Relaxed structures: Cd2SSe

In Cd2SSe, one Se atom in 9 (site 2 of 2) was replaced by P, Cl or As. All runs used one cell of 36 atoms, in which the atoms and the lattice relaxed.

Cd2SSe (P-1), relaxed in PBEsol (our DFT code):
{"group": "P-1", "cell": {"a": 3.895, "b": 7.793, "c": 8.729, "alpha": 77.09, "beta": 77.19, "gamma": 90.0}, "sites": [["Cd", "2i", 0.0027, 0.7613, 0.9936], ["Cd", "2i", 0.3345, 0.4077, 0.3343], ["Cd", "2i", 0.335, 0.9246, 0.3319], ["S", "1d", 0.5, 0, 0], ["S", "2i", 0.1705, 0.8375, 0.6688], ["Se", "1e", 0.5, 0.5, 0], ["Se", "2i", 0.1605, 0.3299, 0.6656]]}

Cd2SSe (P-1), relaxed in MS1 (VASP):
{"group": "P-1", "cell": {"a": 3.951, "b": 7.911, "c": 8.856, "alpha": 102.87, "beta": 102.83, "gamma": 90.01}, "sites": [["Cd", "2i", 0.0025, 0.7605, 0.0074], ["Cd", "2i", 0.3289, 0.4082, 0.6655], ["Cd", "2i", 0.3344, 0.9233, 0.6687], ["S", "1d", 0.5, 0, 0], ["S", "2i", 0.1712, 0.838, 0.3309], ["Se", "1e", 0.5, 0.5, 0], ["Se", "2i", 0.1633, 0.3301, 0.3347]]}

Cd2SSe (P-1), relaxed in HSE06 (our DFT code):
{"group": "P-1", "cell": {"a": 3.947, "b": 7.884, "c": 8.805, "alpha": 77.08, "beta": 77.08, "gamma": 89.99}, "sites": [["Cd", "2i", 0.0038, 0.761, 0.9935], ["Cd", "2i", 0.3286, 0.4083, 0.3344], ["Cd", "2i", 0.3314, 0.9241, 0.3315], ["S", "1d", 0.5, 0, 0], ["S", "2i", 0.15, 0.8375, 0.6696], ["Se", "1e", 0.5, 0.5, 0], ["Se", "2i", 0.1845, 0.3297, 0.6652]]}

P substituting for Se (site 2 of 2) in Cd2SSe (P-1), 1 in 9, relaxed in PBEsol (our DFT code):
36
Lattice="-1.7744 -3.8699 7.5928 -8.4721 -5.8074 -0.0116 8.5099 -5.8625 -0.0103" pbc="T T T"
S -0.007 -5.972 0.079
Cd 2.722 -9.739 0.542
Cd -5.775 -7.78 0.546
Cd 2.705 -5.853 0.558
S -3.15 -7.716 1.185
S 5.436 -5.894 1.162
S -3.141 -3.857 1.208
Cd -0.48 -7.803 1.847
Cd -0.459 -3.872 1.774
Cd -0.472 -11.485 1.921
Se 2.287 -7.828 2.523
Se -6.246 -5.858 2.482
Se 2.396 -3.984 2.525
Cd -3.44 -9.7 3.102
Cd 4.949 -7.807 3.071
Cd -3.553 -5.823 3.066
Se -0.827 -13.5 3.705
P -0.919 -9.494 3.78
Se -0.873 -5.636 3.768
Cd 1.716 -9.745 4.455
Cd -6.702 -7.769 4.478
Cd 1.804 -5.849 4.495
Se 4.462 -9.773 5.032
Se -3.937 -11.695 5.082
Se -4.08 -7.729 5.11
Cd -1.259 -11.564 5.699
Cd -1.259 -7.826 5.72
Cd -1.328 -3.887 5.801
S 1.282 -11.613 6.344
S -7.148 -9.665 6.315
S 1.422 -7.754 6.335
Cd -4.447 -9.699 6.995
Cd 4.041 -7.798 7.005
Cd -4.419 -5.807 7.017
S -1.677 -6.036 7.511
S -1.736 -13.718 7.554

P substituting for Se (site 2 of 2) in Cd2SSe (P-1), 1 in 9, relaxed in r2SCAN (our DFT code) (doubtful):
36
Lattice="-1.8002 -3.9096 7.6756 -8.5694 -5.8735 -0.009 8.5874 -5.8997 -0.0095" pbc="T T T"
S -0.025 -6.012 0.064
Cd 2.733 -9.816 0.549
Cd -5.856 -7.855 0.554
Cd 2.719 -5.894 0.563
S -3.162 -7.798 1.226
S 5.497 -5.925 1.203
S -3.156 -3.9 1.236
Cd -0.455 -3.914 1.801
Cd -0.49 -11.601 1.933
Cd -0.498 -7.891 1.878
Se 2.291 -7.867 2.526
Se -6.331 -5.903 2.488
Se 2.379 -3.98 2.528
Cd -3.492 -9.791 3.14
Cd 4.987 -7.866 3.106
Cd -3.601 -5.879 3.105
Se -0.857 -13.648 3.778
Se -0.884 -5.729 3.822
P -0.916 -9.636 3.854
Cd 1.717 -9.818 4.503
Cd -6.783 -7.847 4.527
Cd 1.812 -5.89 4.537
Se -4.032 -11.794 5.12
Se 4.473 -9.85 5.08
Se -4.137 -7.819 5.146
Cd -1.291 -11.675 5.766
Cd -1.295 -7.902 5.786
Cd -1.346 -3.93 5.859
S 1.311 -11.737 6.429
S -7.229 -9.779 6.402
S 1.42 -7.826 6.428
Cd -4.503 -9.797 7.079
Cd 4.068 -7.859 7.077
Cd -4.481 -5.869 7.091
S -1.797 -13.815 7.61
S -1.745 -6.059 7.59

P substituting for Se (site 2 of 2) in Cd2SSe (P-1), 1 in 9, relaxed in HSE06 (our DFT code):
36
Lattice="-1.7893 -3.9016 7.7385 -8.5855 -5.8253 -0.0066 8.6406 -5.9051 0.0061" pbc="T T T"
S 0.117 -9.9 0.058
S 0.039 -5.925 0.155
Cd 2.764 -9.799 0.569
Cd -5.84 -7.816 0.577
Cd 2.775 -5.896 0.598
S -3.214 -7.736 1.136
S 5.493 -5.958 1.142
S -3.26 -3.882 1.203
Cd -0.474 -3.911 1.817
Cd -0.445 -7.861 1.851
Cd -0.465 -11.544 1.982
Se 2.356 -7.871 2.647
Se -6.286 -5.883 2.6
Se 2.496 -4.018 2.61
Cd -3.61 -5.833 3.119
Cd -3.482 -9.713 3.189
Cd 5.034 -7.86 3.152
Se -0.876 -1.899 3.684
P -0.981 -9.549 3.82
Se -0.942 -5.784 3.801
Cd 1.761 -9.8 4.559
Cd -6.779 -7.803 4.584
Cd 1.829 -5.882 4.576
Se -3.881 -11.755 5.238
Se 4.636 -9.794 5.194
Se -4.134 -7.742 5.29
Cd -1.278 -11.606 5.846
Cd -1.259 -7.895 5.857
Cd -1.35 -3.957 5.942
S 1.211 -11.671 6.426
S -7.315 -9.738 6.362
S 1.438 -7.812 6.41
Cd -4.47 -9.743 7.139
Cd 4.077 -7.852 7.143
Cd -4.377 -5.833 7.182
S -1.638 -6.074 7.682

Cl substituting for Se (site 2 of 2) in Cd2SSe (P-1), 1 in 9, relaxed in PBEsol (our DFT code):
{"group": "P-1", "cell": {"a": 8.73, "b": 10.319, "c": 10.324, "alpha": 111.08, "beta": 114.84, "gamma": 94.92}, "sites": [["Cd", "2i", 0.0757, 0.5256, 0.8579], ["Cd", "2i", 0.0766, 0.8594, 0.192], ["Cd", "2i", 0.0768, 0.1922, 0.5251], ["Cd", "2i", 0.2301, 0.5862, 0.5796], ["Cd", "2i", 0.2358, 0.2435, 0.2369], ["Cd", "2i", 0.2375, 0.917, 0.9079], ["Cd", "2i", 0.4044, 0.6399, 0.296], ["Cd", "2i", 0.4076, 0.971, 0.6351], ["Cd", "2i", 0.4081, 0.3035, 0.9682], ["Cl", "1h", 0.5, 0.5, 0.5], ["S", "1a", 0, 0, 0], ["S", "2i", 0.0122, 0.3367, 0.336], ["S", "2i", 0.1605, 0.0527, 0.7211], ["S", "2i", 0.1658, 0.7184, 0.3879], ["S", "2i", 0.1686, 0.3893, 0.0598], ["Se", "2i", 0.3271, 0.7795, 0.1053], ["Se", "2i", 0.3318, 0.4428, 0.7733], ["Se", "2i", 0.3351, 0.1155, 0.4452], ["Se", "2i", 0.4962, 0.8282, 0.8282]]}

Cl substituting for Se (site 2 of 2) in Cd2SSe (P-1), 1 in 9, relaxed in r2SCAN (our DFT code) (doubtful):
{"group": "P-1", "cell": {"a": 8.811, "b": 10.427, "c": 10.434, "alpha": 111.12, "beta": 114.84, "gamma": 94.88}, "sites": [["Cd", "2i", 0.0756, 0.5257, 0.8578], ["Cd", "2i", 0.0766, 0.8594, 0.1922], ["Cd", "2i", 0.0772, 0.1924, 0.5253], ["Cd", "2i", 0.2304, 0.586, 0.5801], ["Cd", "2i", 0.2354, 0.2429, 0.2368], ["Cd", "2i", 0.2384, 0.9171, 0.9085], ["Cd", "2i", 0.4048, 0.6404, 0.2956], ["Cd", "2i", 0.4082, 0.9706, 0.6353], ["Cd", "2i", 0.4085, 0.3038, 0.9688], ["Cl", "1h", 0.5, 0.5, 0.5], ["S", "1a", 0, 0, 0], ["S", "2i", 0.012, 0.3366, 0.3365], ["S", "2i", 0.1612, 0.053, 0.722], ["S", "2i", 0.1653, 0.7183, 0.3878], ["S", "2i", 0.1688, 0.3894, 0.0605], ["Se", "2i", 0.3266, 0.7792, 0.1052], ["Se", "2i", 0.3319, 0.4431, 0.7739], ["Se", "2i", 0.3349, 0.1153, 0.4458], ["Se", "2i", 0.496, 0.8281, 0.8276]]}

Cl substituting for Se (site 2 of 2) in Cd2SSe (P-1), 1 in 9, relaxed in HSE06 (our DFT code):
{"group": "P-1", "cell": {"a": 8.818, "b": 10.431, "c": 10.433, "alpha": 111.04, "beta": 94.86, "gamma": 114.82}, "sites": [["Cd", "2i", 0.0752, 0.3572, 0.0257], ["Cd", "2i", 0.0767, 0.6926, 0.3595], ["Cd", "2i", 0.0771, 0.0252, 0.6928], ["Cd", "2i", 0.2296, 0.0801, 0.0863], ["Cd", "2i", 0.2346, 0.7361, 0.7425], ["Cd", "2i", 0.2383, 0.4082, 0.4171], ["Cd", "2i", 0.4042, 0.7947, 0.1403], ["Cd", "2i", 0.4082, 0.135, 0.4705], ["Cd", "2i", 0.4082, 0.4691, 0.8039], ["Cl", "1d", 0.5, 0, 0], ["S", "1g", 0, 0.5, 0.5], ["S", "2i", 0.0137, 0.8383, 0.8381], ["S", "2i", 0.1609, 0.2227, 0.552], ["S", "2i", 0.1641, 0.8869, 0.2189], ["S", "2i", 0.1699, 0.5626, 0.8902], ["Se", "2i", 0.3252, 0.6043, 0.2798], ["Se", "2i", 0.3314, 0.2749, 0.9423], ["Se", "2i", 0.3362, 0.9472, 0.6167], ["Se", "2i", 0.4943, 0.3261, 0.3267]]}

As substituting for Se (site 2 of 2) in Cd2SSe (P-1), 1 in 9, relaxed in PBEsol (our DFT code):
{"group": "P-1", "cell": {"a": 8.746, "b": 10.288, "c": 10.291, "alpha": 111.38, "beta": 94.67, "gamma": 114.57}, "sites": [["As", "1d", 0.5, 0, 0], ["Cd", "2i", 0.0753, 0.6916, 0.3589], ["Cd", "2i", 0.0755, 0.3584, 0.0261], ["Cd", "2i", 0.0765, 0.025, 0.6922], ["Cd", "2i", 0.2375, 0.7452, 0.752], ["Cd", "2i", 0.2379, 0.4104, 0.4153], ["Cd", "2i", 0.2397, 0.073, 0.0806], ["Cd", "2i", 0.4057, 0.1341, 0.469], ["Cd", "2i", 0.4063, 0.4677, 0.8025], ["Cd", "2i", 0.4074, 0.8045, 0.1339], ["S", "1g", 0, 0.5, 0.5], ["S", "2i", 0.0092, 0.1681, 0.1684], ["S", "2i", 0.1569, 0.5537, 0.8858], ["S", "2i", 0.1607, 0.8911, 0.224], ["S", "2i", 0.1634, 0.2224, 0.5545], ["Se", "2i", 0.3284, 0.9415, 0.6099], ["Se", "2i", 0.3287, 0.2808, 0.9456], ["Se", "2i", 0.3343, 0.6176, 0.2773], ["Se", "2i", 0.4972, 0.663, 0.6651]]}

As substituting for Se (site 2 of 2) in Cd2SSe (P-1), 1 in 9, relaxed in r2SCAN (our DFT code) (doubtful):
{"group": "P-1", "cell": {"a": 8.836, "b": 10.395, "c": 10.418, "alpha": 111.51, "beta": 94.64, "gamma": 114.6}, "sites": [["As", "1d", 0.5, 0, 0], ["Cd", "2i", 0.0753, 0.691, 0.3586], ["Cd", "2i", 0.0759, 0.3588, 0.0258], ["Cd", "2i", 0.0759, 0.0249, 0.6918], ["Cd", "2i", 0.2384, 0.4112, 0.4156], ["Cd", "2i", 0.2384, 0.747, 0.7529], ["Cd", "2i", 0.2395, 0.0728, 0.0795], ["Cd", "2i", 0.4067, 0.135, 0.4695], ["Cd", "2i", 0.4069, 0.468, 0.8032], ["Cd", "2i", 0.4093, 0.8066, 0.1344], ["S", "1g", 0, 0.5, 0.5], ["S", "2i", 0.0094, 0.1698, 0.1697], ["S", "2i", 0.1581, 0.5515, 0.8839], ["S", "2i", 0.1597, 0.8898, 0.2207], ["S", "2i", 0.1648, 0.2227, 0.5542], ["Se", "2i", 0.3261, 0.941, 0.6059], ["Se", "2i", 0.3295, 0.2785, 0.9452], ["Se", "2i", 0.3337, 0.6149, 0.2738], ["Se", "2i", 0.4964, 0.6646, 0.6645]]}

As substituting for Se (site 2 of 2) in Cd2SSe (P-1), 1 in 9, relaxed in MS1 (VASP):
{"group": "P-1", "cell": {"a": 8.88, "b": 10.445, "c": 10.505, "alpha": 111.61, "beta": 94.61, "gamma": 114.67}, "sites": [["As", "1d", 0.5, 0, 0], ["Cd", "2i", 0.075, 0.6876, 0.361], ["Cd", "2i", 0.0757, 0.3599, 0.0261], ["Cd", "2i", 0.0787, 0.0259, 0.6932], ["Cd", "2i", 0.2388, 0.4098, 0.4168], ["Cd", "2i", 0.2399, 0.0742, 0.0823], ["Cd", "2i", 0.2409, 0.7487, 0.7547], ["Cd", "2i", 0.4066, 0.4654, 0.8041], ["Cd", "2i", 0.4074, 0.1373, 0.4715], ["Cd", "2i", 0.4081, 0.8071, 0.1325], ["S", "1g", 0, 0.5, 0.5], ["S", "2i", 0.0098, 0.1727, 0.1779], ["S", "2i", 0.1553, 0.891, 0.2127], ["S", "2i", 0.1569, 0.5472, 0.8796], ["S", "2i", 0.1674, 0.2239, 0.5622], ["Se", "2i", 0.3234, 0.9418, 0.6], ["Se", "2i", 0.3315, 0.6142, 0.2658], ["Se", "2i", 0.3353, 0.2766, 0.9548], ["Se", "2i", 0.4915, 0.6639, 0.6566]]}

As substituting for Se (site 2 of 2) in Cd2SSe (P-1), 1 in 9, relaxed in HSE06 (our DFT code):
{"group": "P-1", "cell": {"a": 8.866, "b": 10.404, "c": 10.43, "alpha": 111.61, "beta": 114.66, "gamma": 94.51}, "sites": [["As", "1h", 0.5, 0.5, 0.5], ["Cd", "2i", 0.0749, 0.8598, 0.19], ["Cd", "2i", 0.076, 0.1925, 0.525], ["Cd", "2i", 0.0769, 0.5274, 0.8608], ["Cd", "2i", 0.2357, 0.2517, 0.2447], ["Cd", "2i", 0.2378, 0.9174, 0.9092], ["Cd", "2i", 0.2382, 0.5772, 0.5713], ["Cd", "2i", 0.405, 0.9688, 0.6333], ["Cd", "2i", 0.4087, 0.6327, 0.3065], ["Cd", "2i", 0.4095, 0.3016, 0.9658], ["S", "1a", 0, 0, 0], ["S", "2i", 0.014, 0.6742, 0.6731], ["S", "2i", 0.1535, 0.3859, 0.0551], ["S", "2i", 0.1609, 0.7243, 0.3991], ["S", "2i", 0.1661, 0.0631, 0.7278], ["Se", "2i", 0.3217, 0.11, 0.4433], ["Se", "2i", 0.3284, 0.4544, 0.7854], ["Se", "2i", 0.3382, 0.7786, 0.1273], ["Se", "2i", 0.4912, 0.1607, 0.1616]]}
